Relaxed structures: Al2TaNbO8

In Al2TaNbO8, a fraction x of the Al atoms was replaced by Sc. Every composition used one cell of 12 atoms with 2 of these sites, and the atoms and the lattice relaxed.

ScAlTaNbO8 (Cm), relaxed in r2SCAN (VASP):
{"group": "Cm", "cell": {"a": 12.506, "b": 3.846, "c": 6.669, "beta": 107.14}, "sites": [["Al", "2a", 0.3017, 0.5, 0.1917], ["Nb", "2a", 0.3935, 0.5, 0.7642], ["O", "2a", 0.0499, 0, 0.87], ["O", "2a", 0.1332, 0, 0.5022], ["O", "2a", 0.1404, 0.5, 0.1937], ["O", "2a", 0.2518, 0.5, 0.8735], ["O", "2a", 0.2624, 0, 0.1601], ["O", "2a", 0.356, 0.5, 0.481], ["O", "2a", 0.3685, 0, 0.7887], ["O", "2a", 0.4421, 0.5, 0.1437], ["Sc", "2a", 0.1995, 0, 0.8122], ["Ta", "2a", 0.1012, 0, 0.219]]}

ScAlTaNbO8 (Cm), relaxed in PBEsol (VASP):
{"group": "Cm", "cell": {"a": 12.499, "b": 3.842, "c": 6.646, "beta": 107.12}, "sites": [["Al", "2a", 0.3016, 0.5, 0.1919], ["Nb", "2a", 0.3936, 0.5, 0.7671], ["O", "2a", 0.0505, 0, 0.87], ["O", "2a", 0.1325, 0, 0.5022], ["O", "2a", 0.1403, 0.5, 0.1939], ["O", "2a", 0.2513, 0.5, 0.8728], ["O", "2a", 0.2622, 0, 0.16], ["O", "2a", 0.3562, 0.5, 0.4827], ["O", "2a", 0.3684, 0, 0.7897], ["O", "2a", 0.4421, 0.5, 0.1415], ["Sc", "2a", 0.1997, 0, 0.811], ["Ta", "2a", 0.1015, 0, 0.2173]]}

Sc2TaNbO8 (Cm), relaxed in r2SCAN (VASP):
{"group": "Cm", "cell": {"a": 12.908, "b": 3.907, "c": 6.855, "beta": 107.15}, "sites": [["Nb", "2a", 0.3982, 0.5, 0.7823], ["O", "2a", 0.052, 0, 0.8691], ["O", "2a", 0.129, 0.5, 0.1969], ["O", "2a", 0.136, 0, 0.4941], ["O", "2a", 0.2497, 0, 0.1465], ["O", "2a", 0.2503, 0.5, 0.8555], ["O", "2a", 0.3648, 0.5, 0.5073], ["O", "2a", 0.3701, 0, 0.8019], ["O", "2a", 0.4478, 0.5, 0.134], ["Sc", "2a", 0.1974, 0, 0.7983], ["Sc", "2a", 0.3029, 0.5, 0.1986], ["Ta", "2a", 0.1019, 0, 0.2156]]}
